Au3Cu5Sn8 (Pm)

The starting structure is that of SnCu (P6_3/mmc), with 3/8 of the Cu replaced by Au in one ordered arrangement.

How was it computed?
We optimised the atoms and lattice with plane-wave PBEsol, keeping the symmetry. For comparison we relaxed it with the machine-learned potential PET-OMat-S.

Computing times, on virtual CPUs of a shared Intel Xeon (Granite Rapids) server
Method | k-points | One run
PBEsol | 5×8×3 | 2.7 min on 4 CPUs
r2SCAN | 5×8×3 | 8.2 min on 4 CPUs
PET-OMat-S | n/a | under 1 s on 1 CPU
One run is the wall time to compute the 16-atom cell from scratch, at fixed geometry with those k-points, plus any analysis of its bands, orbitals and charges, which differs between methods.

The density of states is a broadened average over interpolated bands, and can be 20% or more from the value at the Fermi level itself. The k-mesh alone can make changes of about 3% in the density of states, so its trend here is hardly resolved.

Where are the atoms?
The crystal is monoclinic (Pm). Its primitive cell in POSCAR format:
Au3Cu5Sn8
1.0
-0.01 0 -7.2567
0 -4.2136 0
-10.3896 0 -0.0005
Cu Sn Au
5 8 3
Direct
0.9993 0 0.9909
0.9973 0 0.7585
0.5012 0.5 0.9907
0.5001 0.5 0.509
0.5054 0.5 0.7516
0.1666 0.5 0.1049
0.828 0.5 0.378
0.1741 0.5 0.642
0.8341 0.5 0.8725
0.6634 0 0.1074
0.3425 0 0.3889
0.6547 0 0.6323
0.3364 0 0.8732
0.0047 0 0.2413
0.9985 0 0.511
0.4937 0.5 0.2478

What does the calculation predict?
Property | Method and value
Formation energy (eV/atom) | PBEsol gives −0.126, PET-OMat-S gives −0.097
Volume per atom (Å³) | PBEsol gives 19.85, PET-OMat-S gives 21.07
Bulk modulus (GPa) | PET-OMat-S gives 73
Density of states within 0.4 eV of E_F (states/eV per atom) | PBEsol gives 0.32

It has no band gap in PBEsol.

What is known of its stability?
At 0 K, PET-OMat-S finds no imaginary vibration in a supercell of 32 atoms.